Relaxed structures: Y3Sc3In2N8

In Y3Sc3In2N8, one N atom in 24 (site 3 of 4) was replaced by C or O. All runs used one cell of 48 atoms, in which the atoms and the lattice relaxed.

Y3Sc3In2N8 (R-3m), relaxed in r2SCAN:
{"group": "R-3m", "cell": {"a": 3.333, "c": 64.347}, "sites": [["In", "6c", 0, 0, 0.3757], ["N", "6c", 0, 0, 0.0633], ["N", "6c", 0, 0, 0.1865], ["N", "6c", 0, 0, 0.3118], ["N", "6c", 0, 0, 0.4356], ["Sc", "3b", 0, 0, 0.5], ["Sc", "6c", 0, 0, 0.2511], ["Y", "3a", 0, 0, 0], ["Y", "6c", 0, 0, 0.1245]]}

Y3Sc3In2N8 (R-3m), relaxed in PBEsol:
{"group": "R-3m", "cell": {"a": 3.315, "c": 63.855}, "sites": [["In", "6c", 0, 0, 0.3757], ["N", "6c", 0, 0, 0.0635], ["N", "6c", 0, 0, 0.1865], ["N", "6c", 0, 0, 0.3119], ["N", "6c", 0, 0, 0.4356], ["Sc", "3b", 0, 0, 0.5], ["Sc", "6c", 0, 0, 0.251], ["Y", "3a", 0, 0, 0], ["Y", "6c", 0, 0, 0.1246]]}

Y3Sc3In2N8 (R-3m), relaxed in r2SCAN+D3(BJ)-ATM:
{"group": "R-3m", "cell": {"a": 3.325, "c": 64.188}, "sites": [["In", "6c", 0, 0, 0.3757], ["N", "6c", 0, 0, 0.0633], ["N", "6c", 0, 0, 0.1865], ["N", "6c", 0, 0, 0.3118], ["N", "6c", 0, 0, 0.4356], ["Sc", "3b", 0, 0, 0.5], ["Sc", "6c", 0, 0, 0.2511], ["Y", "3a", 0, 0, 0], ["Y", "6c", 0, 0, 0.1245]]}

C substituting for N (site 3 of 4) in Y3Sc3In2N8 (R-3m), 1 in 24, spin-polarized, relaxed in r2SCAN:
48
Lattice="5.0175 -2.8969 -0.0012 5.0172 2.8962 -0.0006 -1.6762 0.9678 21.4069" pbc="T T T"
Sc 5.014 -2.895 0
Sc 3.344 -0.003 0
Sc 6.692 0.001 0
N 3.344 -1.931 1.271
N 1.672 0.966 1.275
N 5.017 0.966 1.274
Y 1.672 -0.965 2.709
Y 5.018 -0.965 2.708
Y 3.345 1.93 2.709
N 0 0 4.135
N 3.345 0 4.134
N 6.69 -0.001 4.133
Sc 3.346 -1.932 5.422
Sc 1.673 0.966 5.424
Sc 5.017 0.965 5.423
N 1.673 -0.966 6.634
N 5.018 -0.966 6.636
N 3.345 1.93 6.636
In 0.002 -0.001 7.988
In 3.344 -0.002 7.987
In 6.69 0.001 7.986
N 3.342 -1.93 9.32
N 1.673 0.961 9.321
N 5.022 0.966 9.32
Y 1.674 -0.966 10.724
Y 5.019 -0.967 10.7
Y 3.346 1.93 10.7
N -0.012 0.007 12.071
N 3.359 0.007 12.073
N 6.691 -0.016 12.072
In 3.358 -1.939 13.441
In 1.667 0.99 13.441
In 4.993 0.957 13.44
C 1.667 -0.962 14.693
N 5.012 -0.963 14.79
N 3.339 1.934 14.791
Sc 6.684 -0.051 15.982
Sc -0.052 0.03 15.984
Sc 3.386 0.03 15.983
N 3.338 -1.927 17.27
N 1.667 0.967 17.27
N 5.013 0.969 17.27
Y 1.668 -0.963 18.674
Y 5.012 -0.963 18.71
Y 3.34 1.934 18.711
N -0.006 0.004 20.128
N 3.342 0.003 20.128
N 6.685 0.001 20.127

C substituting for N (site 3 of 4) in Y3Sc3In2N8 (R-3m), 1 in 24, spin-polarized, relaxed in PBEsol (doubtful):
48
Lattice="4.987 -2.8793 -0.0003 4.9869 2.879 -0.0002 -1.6633 0.9603 21.2644" pbc="T T T"
Sc 4.986 -2.878 0.001
Sc 3.325 -0.002 0.001
Sc 6.65 0.001 0.001
N 3.325 -1.92 1.262
N 1.662 0.96 1.264
N 4.987 0.96 1.263
Y 1.662 -0.96 2.69
Y 4.987 -0.96 2.69
Y 3.325 1.919 2.69
N 0 0 4.098
N 3.325 0 4.098
N 6.65 -0.001 4.098
Sc 3.325 -1.92 5.384
Sc 1.662 0.96 5.384
Sc 4.987 0.96 5.384
N 1.663 -0.96 6.565
N 4.988 -0.96 6.567
N 3.325 1.919 6.568
In 0.001 0 7.933
In 3.325 -0.001 7.933
In 6.65 0 7.933
N 3.322 -1.918 9.25
N 1.663 0.956 9.251
N 4.991 0.961 9.25
Y 1.663 -0.96 10.643
Y 4.987 -0.96 10.637
Y 3.325 1.919 10.637
N -0.016 0.009 11.969
N 3.341 0.009 11.969
N 6.65 -0.019 11.969
In 3.316 -1.914 13.354
In 1.66 0.953 13.354
In 4.992 0.965 13.354
C 1.66 -0.959 14.649
N 4.985 -0.959 14.709
N 3.323 1.92 14.709
Sc -0.021 0.012 15.877
Sc 3.343 0.012 15.877
Sc 6.648 -0.022 15.877
N 3.33 -1.922 17.183
N 1.66 0.968 17.183
N 4.979 0.957 17.183
Y 1.661 -0.959 18.563
Y 4.986 -0.959 18.58
Y 3.323 1.92 18.58
N -0.001 0 20.009
N 3.322 0 20.009
N 6.648 0.001 20.009

C substituting for N (site 3 of 4) in Y3Sc3In2N8 (R-3m), 1 in 24, spin-polarized, relaxed in r2SCAN+D3(BJ)-ATM:
48
Lattice="5.005 -2.8896 -0.0011 5.0046 2.889 -0.0006 -1.672 0.9653 21.3513" pbc="T T T"
Sc 5.002 -2.888 -0.001
Sc 3.336 -0.003 0
Sc 6.675 0.001 -0.001
N 3.336 -1.926 1.267
N 1.668 0.963 1.271
N 5.004 0.963 1.27
Y 1.668 -0.963 2.702
Y 5.005 -0.963 2.701
Y 3.336 1.925 2.702
N 0 0 4.125
N 3.337 0 4.125
N 6.673 -0.001 4.124
Sc 3.337 -1.927 5.409
Sc 1.668 0.963 5.41
Sc 5.005 0.963 5.409
N 1.669 -0.963 6.618
N 5.005 -0.964 6.619
N 3.337 1.926 6.62
In 0.002 -0.001 7.966
In 3.335 -0.001 7.966
In 6.674 0.001 7.965
N 3.334 -1.925 9.295
N 1.669 0.959 9.296
N 5.009 0.964 9.295
Y 1.669 -0.964 10.695
Y 5.006 -0.964 10.672
Y 3.337 1.925 10.672
N -0.012 0.007 12.041
N 3.35 0.006 12.043
N 6.674 -0.015 12.042
In 3.35 -1.934 13.406
In 1.663 0.987 13.406
In 4.982 0.955 13.406
C 1.663 -0.96 14.658
N 4.999 -0.961 14.75
N 3.331 1.929 14.751
Sc -0.05 0.029 15.942
Sc 3.376 0.028 15.941
Sc 6.668 -0.049 15.94
N 3.33 -1.923 17.224
N 1.663 0.964 17.224
N 5.001 0.967 17.224
Y 1.664 -0.961 18.626
Y 5 -0.961 18.661
Y 3.332 1.929 18.661
N -0.006 0.003 20.076
N 3.333 0.003 20.076
N 6.669 0.001 20.075

O substituting for N (site 3 of 4) in Y3Sc3In2N8 (R-3m), 1 in 24, relaxed in r2SCAN:
48
Lattice="4.9926 -2.8825 0.0001 4.9925 2.8824 0 -1.6639 0.9606 21.4831" pbc="T T T"
Sc 4.991 -2.881 0.01
Sc 3.328 -0.002 0.01
Sc 6.658 0.001 0.01
N 3.328 -1.922 1.28
N 1.664 0.961 1.281
N 4.993 0.961 1.281
Y 1.664 -0.961 2.697
Y 4.993 -0.961 2.697
Y 3.328 1.921 2.697
N 0 0 4.174
N 3.329 0 4.174
N 6.657 0 4.174
Sc 3.329 -1.922 5.407
Sc 1.664 0.961 5.407
Sc 4.992 0.96 5.407
N 1.664 -0.961 6.693
N 4.993 -0.961 6.691
N 3.329 1.921 6.691
In 0.001 0 7.981
In 3.328 -0.001 7.981
In 6.657 0.001 7.981
N 3.331 -1.923 9.384
N 1.664 0.963 9.384
N 4.99 0.959 9.384
Y 1.664 -0.961 10.72
Y 4.993 -0.961 10.703
Y 3.328 1.921 10.703
N 0.018 -0.01 12.156
N 3.311 -0.01 12.156
N 6.657 0.02 12.156
In 3.371 -1.946 13.436
In 4.95 0.936 13.436
In 1.664 1.01 13.436
O 1.664 -0.961 14.833
N 4.993 -0.961 14.791
N 3.328 1.921 14.791
Sc -0.038 0.022 16.105
Sc 3.367 0.022 16.105
Sc 6.657 -0.045 16.106
N 3.33 -1.923 17.284
N 1.664 0.963 17.284
N 4.991 0.96 17.284
Y 1.664 -0.961 18.797
Y 4.993 -0.961 18.819
Y 3.329 1.921 18.819
N 0.001 -0.001 20.192
N 3.328 -0.001 20.192
N 6.657 0 20.192

O substituting for N (site 3 of 4) in Y3Sc3In2N8 (R-3m), 1 in 24, relaxed in PBEsol:
48
Lattice="4.966 -2.8671 0.0001 4.966 2.867 0.0001 -1.655 0.9555 21.3258" pbc="T T T"
Sc 4.964 -2.866 0.011
Sc 3.31 -0.002 0.01
Sc 6.623 0.001 0.011
N 3.311 -1.912 1.267
N 1.655 0.956 1.268
N 4.966 0.956 1.268
Y 1.655 -0.955 2.675
Y 4.966 -0.956 2.675
Y 3.311 1.911 2.675
N 0 0 4.139
N 3.311 0 4.14
N 6.622 0 4.14
Sc 3.311 -1.912 5.363
Sc 1.655 0.956 5.363
Sc 4.965 0.955 5.363
N 1.656 -0.956 6.629
N 4.966 -0.956 6.628
N 3.311 1.911 6.628
In 0.001 0 7.92
In 3.311 0 7.92
In 6.622 0 7.92
N 3.313 -1.913 9.321
N 1.655 0.958 9.321
N 4.964 0.954 9.321
Y 1.656 -0.956 10.638
Y 4.966 -0.956 10.626
Y 3.311 1.911 10.626
N 0.018 -0.01 12.059
N 3.293 -0.01 12.059
N 6.622 0.02 12.059
In 3.353 -1.936 13.339
In 4.924 0.931 13.339
In 1.655 1.004 13.339
O 1.655 -0.956 14.744
N 4.966 -0.956 14.697
N 3.311 1.911 14.697
Sc -0.036 0.021 15.992
Sc 3.347 0.02 15.992
Sc 6.622 -0.042 15.992
N 3.312 -1.912 17.163
N 1.656 0.957 17.163
N 4.965 0.955 17.163
Y 1.656 -0.956 18.664
Y 4.966 -0.956 18.683
Y 3.311 1.911 18.683
N 0.001 -0.001 20.048
N 3.311 -0.001 20.048
N 6.622 0 20.048

O substituting for N (site 3 of 4) in Y3Sc3In2N8 (R-3m), 1 in 24, relaxed in r2SCAN+D3(BJ)-ATM:
48
Lattice="4.9806 -2.8755 0.0001 4.9805 2.8754 0 -1.6599 0.9583 21.4299" pbc="T T T"
Sc 4.979 -2.875 0.01
Sc 3.32 -0.002 0.01
Sc 6.642 0.001 0.01
N 3.32 -1.917 1.276
N 1.66 0.958 1.277
N 4.981 0.958 1.277
Y 1.66 -0.958 2.691
Y 4.981 -0.958 2.691
Y 3.32 1.917 2.691
N 0 0 4.164
N 3.321 0 4.164
N 6.641 0 4.164
Sc 3.321 -1.917 5.394
Sc 1.66 0.959 5.395
Sc 4.98 0.958 5.395
N 1.66 -0.959 6.676
N 4.981 -0.959 6.674
N 3.321 1.917 6.674
In 0.001 0 7.961
In 3.32 0 7.961
In 6.641 0 7.961
N 3.323 -1.918 9.359
N 1.66 0.961 9.359
N 4.978 0.957 9.359
Y 1.66 -0.959 10.692
Y 4.981 -0.959 10.678
Y 3.32 1.917 10.678
N 0.018 -0.01 12.127
N 3.303 -0.01 12.127
N 6.641 0.02 12.127
In 3.362 -1.941 13.404
In 4.939 0.934 13.404
In 1.66 1.006 13.403
O 1.66 -0.958 14.796
N 4.981 -0.959 14.755
N 3.32 1.917 14.755
Sc -0.038 0.022 16.065
Sc 3.359 0.022 16.065
Sc 6.641 -0.044 16.065
N 3.322 -1.918 17.24
N 1.66 0.96 17.24
N 4.979 0.958 17.24
Y 1.661 -0.959 18.75
Y 4.981 -0.959 18.772
Y 3.321 1.917 18.772
N 0.001 0 20.142
N 3.32 -0.001 20.143
N 6.641 0 20.143
